Relaxed structures: Pb6STe5

One point defect at a time was put into Pb6STe5: S-on-Te antisite (site 3 of 3); Pb vacancy (next to 2 S and 4 Te); Cu interstitial. The perfect cell has 24 atoms. Its lattice was held, and the atoms relaxed.

Pb6STe5 (P-1), relaxed in r2SCAN:
{"group": "P-1", "cell": {"a": 4.557, "b": 7.887, "c": 12.039, "alpha": 109.09, "beta": 100.91, "gamma": 90.0}, "sites": [["Pb", "2i", 0.0798, 0.3951, 0.1595], ["Pb", "2i", 0.2525, 0.2426, 0.5044], ["Pb", "2i", 0.4249, 0.0756, 0.8488], ["S", "1a", 0, 0, 0], ["Te", "1e", 0.5, 0.5, 0], ["Te", "2i", 0.16, 0.8284, 0.3201], ["Te", "2i", 0.332, 0.6671, 0.6639]]}

Pb6STe5 (P-1), relaxed in PBEsol:
{"group": "P-1", "cell": {"a": 4.493, "b": 7.778, "c": 11.871, "alpha": 109.12, "beta": 100.91, "gamma": 90.0}, "sites": [["Pb", "2i", 0.0798, 0.3943, 0.1595], ["Pb", "2i", 0.2525, 0.2411, 0.5046], ["Pb", "2i", 0.4252, 0.0746, 0.8497], ["S", "1a", 0, 0, 0], ["Te", "1e", 0.5, 0.5, 0], ["Te", "2i", 0.1591, 0.8273, 0.3183], ["Te", "2i", 0.3315, 0.6663, 0.6627]]}

A neutral S-on-Te antisite (site 3 of 3) in Pb6STe5 (P-1), 24-atom cell, relaxed in r2SCAN:
24
Lattice="-2.6307 -4.5569 7.4352 -2.6307 4.5569 7.4352 -9.1943 2.2785 -7.4306" pbc="T T T"
Pb -9.457 2.271 -1.633
Te -7.858 -0.002 -0.047
Pb -2.621 0.01 1.822
Pb -10.478 -0.242 1.907
Pb -10.486 4.827 1.903
Pb -6.718 -2.293 2.045
Pb -6.54 2.303 1.977
S -9.232 -2.273 3.441
Te -9.284 2.274 3.586
Te -5.117 -0.012 3.73
Pb -7.962 0.007 5.503
Pb -7.934 4.538 5.533
Pb -12.004 2.29 5.725
Pb -3.762 -2.206 5.834
Pb -3.797 2.228 5.834
Te -6.572 -2.277 7.331
S -2.588 0.006 7.285
Te -6.672 2.265 7.291
Te -10.49 -0.008 7.386
S -14.36 2.265 7.39
Pb -5.244 -0.014 9.304
Te -3.941 -2.298 11.076
Te -3.925 2.288 11.076
Te -7.756 0.003 11.152

A neutral S-on-Te antisite (site 3 of 3) in Pb6STe5 (P-1), 24-atom cell, relaxed in PBEsol:
24
Lattice="-2.5934 -4.4928 7.3334 -2.5934 4.4928 7.3334 -9.0642 2.2464 -7.329" pbc="T T T"
Pb -9.297 2.255 -1.624
S -11.601 2.283 -0.054
Te -7.737 0.014 -0.015
Pb -2.536 -0.021 1.72
Pb -10.361 4.69 1.831
Pb -10.357 -0.253 1.858
Pb -6.604 -2.257 2.015
Pb -6.435 2.266 1.954
S -9.108 -2.251 3.457
Te -9.195 2.248 3.559
Te -5.025 -0.004 3.698
Pb -7.848 -0.065 5.349
Pb -7.842 4.516 5.39
Pb -11.804 2.249 5.617
Pb -3.767 2.197 5.746
Pb -3.707 -2.193 5.757
Te -6.614 2.232 7.196
Te -6.498 -2.235 7.254
Te -10.322 0.001 7.307
S -14.205 2.251 7.321
Pb -5.131 0.013 9.115
Te -3.9 -2.257 10.943
Te -7.618 0.026 11.04
Te -3.874 2.266 10.953

A neutral Pb vacancy (next to 2 S and 4 Te) in Pb6STe5 (P-1), 24-atom cell, relaxed in r2SCAN:
23
Lattice="-2.6307 -4.5569 7.4352 -2.6307 4.5569 7.4352 -9.1943 2.2785 -7.4306" pbc="T T T"
Te -6.739 2.355 -3.734
Pb -9.3 2.285 -1.748
Te -7.955 -0.005 -0.017
Te -7.97 4.565 0.005
S -11.839 2.537 0.114
S -11.862 6.585 0.143
Pb -10.592 -0.027 1.708
Pb -2.379 -0.026 1.67
Pb -10.73 4.563 1.761
Pb -6.497 -2.266 1.998
Pb -6.33 2.264 1.954
Te -1.489 -2.289 3.704
Te -9.355 2.191 3.683
Te -1.406 2.282 3.672
Te -5.223 -0.008 3.769
Pb -7.867 -0.016 5.494
Pb -7.804 4.571 5.453
Pb -11.846 2.282 5.598
Pb -3.767 2.292 5.833
Te -6.576 -2.295 7.351
Te -6.662 2.305 7.399
Pb -5.003 0.028 9.101
Te -7.832 0.005 11.168

A neutral Pb vacancy (next to 2 S and 4 Te) in Pb6STe5 (P-1), 24-atom cell, relaxed in PBEsol:
23
Lattice="-2.5934 -4.4928 7.3334 -2.5934 4.4928 7.3334 -9.0642 2.2464 -7.329" pbc="T T T"
Te -6.648 2.325 -3.703
Pb -9.253 2.245 -1.691
Te -7.766 0.015 0.011
Te -7.787 4.474 0.05
S -11.644 2.432 0.09
S -11.643 6.554 0.103
Pb -10.525 -0.027 1.572
Pb -2.389 -0.001 1.649
Pb -10.587 4.497 1.73
Pb -6.458 -2.24 1.972
Pb -6.202 2.222 1.986
Te -9.204 2.173 3.607
Te -1.469 -2.254 3.689
Te -5.041 -0.055 3.761
Pb -7.779 4.503 5.322
Pb -7.785 -0.001 5.404
Pb -11.703 2.246 5.574
Pb -3.758 2.252 5.704
Te -6.466 -2.264 7.238
Te -6.554 2.287 7.297
Pb -5.022 0.016 8.978
Te -3.927 -2.231 10.972
Te -7.639 0.035 11.055

A neutral Cu interstitial in Pb6STe5 (P-1), 24-atom cell, relaxed in r2SCAN:
25
Lattice="-2.6307 -4.5569 7.4352 -2.6307 4.5569 7.4352 -9.1943 2.2785 -7.4306" pbc="T T T"
Te -6.744 2.249 -3.779
Te -10.477 0.028 -3.691
Pb -9.295 2.302 -1.723
S -11.81 -2.265 0.019
Te -7.898 -0.013 -0.016
Pb -10.662 -0.041 1.648
Pb -10.636 4.597 1.651
Pb -2.53 0.004 1.768
Pb -6.626 -2.139 2.031
Pb -6.658 2.143 2.016
Te -1.323 2.248 3.732
Te -9.39 2.308 3.65
Te -5.063 0.008 3.829
Pb -7.937 0.017 5.346
Pb -7.94 4.539 5.452
Pb -11.979 2.264 5.705
Pb -3.819 -2.268 5.755
Pb -3.814 2.275 5.765
Te -6.626 -2.231 7.423
S -2.616 -0.013 7.389
Te -6.624 2.226 7.438
Te -10.396 0.004 7.507
Cu -7.771 -0.006 8.448
Pb -4.897 0 9.209
Te -7.791 -0.007 11.149

A neutral Cu interstitial in Pb6STe5 (P-1), 24-atom cell, relaxed in PBEsol:
25
Lattice="-2.5934 -4.4928 7.3334 -2.5934 4.4928 7.3334 -9.0642 2.2464 -7.329" pbc="T T T"
Te -6.671 2.216 -3.733
Te -10.323 0.032 -3.636
Pb -9.164 2.276 -1.688
Te -7.773 -0.016 -0.02
S -11.635 2.24 -0.039
Pb -10.508 -0.022 1.627
Pb -10.49 4.518 1.613
Pb -2.482 -0.003 1.73
Pb -6.532 -2.104 2.016
Pb -6.558 2.106 1.998
Te -9.284 2.276 3.595
Te -1.304 2.212 3.676
Te -4.971 0.007 3.781
Pb -7.814 0.011 5.262
Pb -7.821 4.482 5.373
Pb -11.815 2.224 5.629
Pb -3.754 -2.245 5.689
Pb -3.754 2.251 5.703
S -2.595 -4.485 7.341
Te -6.542 -2.21 7.313
Te -6.54 2.204 7.325
Te -10.249 0.008 7.405
Cu -7.677 -0.006 8.326
Pb -4.845 0.005 9.089
Te -7.654 -0.007 11.008
